Ta3Nb3Si2 (R32)

This crystal was derived from Ta3Nb3Ge2 (R32; itself made from Nb3Ge by substitution) by replacing Ge by Si.

Method
Structure relaxed by PBEsol in the program VASP. Relaxed separately: the machine-learned potential MACE-MPA-0.

Computing times, on virtual CPUs of a shared server
Method | k-points | One run
PBEsol (VASP) | 8×8×8 | 3.7 min on 1 CPU
LAK (VASP) | 8×8×8 | 4.6 min on 2 CPUs
MACE-MPA-0 | n/a | under 1 s on 1 CPU
One run is the wall time to compute the 8-atom cell from scratch, at fixed geometry with those k-points, plus any analysis of its bands, orbitals and charges, which differs between methods.

The density of states is a broadened average over interpolated bands, and can be 20% or more from the value at the Fermi level itself.

Structure
data_Ta3Nb3Si2
_symmetry_space_group_name_H-M 'R32'
_symmetry_Int_Tables_number 155
_cell_length_a 7.166
_cell_length_b 7.166
_cell_length_c 8.776
_cell_angle_alpha 90
_cell_angle_beta 90
_cell_angle_gamma 120
loop_
_atom_site_label
_atom_site_fract_x
_atom_site_fract_y
_atom_site_fract_z
Si1 0 0 0.2494
Nb1 0 0.2507 0
Ta1 0 0.7507 0.5

Properties
Property | Method and value
Formation energy (eV/atom) | PBEsol gives −0.361, MACE-MPA-0 gives −0.368
Volume per atom (Å³) | PBEsol gives 16.26, MACE-MPA-0 gives 16.51
Bulk modulus (GPa) | MACE-MPA-0 gives 225
Density of states at E_F (states/eV per atom) | PBEsol gives 1.14

It has no band gap in PBEsol, and the states at the Fermi level are mainly Nb d and Ta d.

Stability
At 0 K, MACE-MPA-0 finds no imaginary vibration in a supercell of 64 atoms.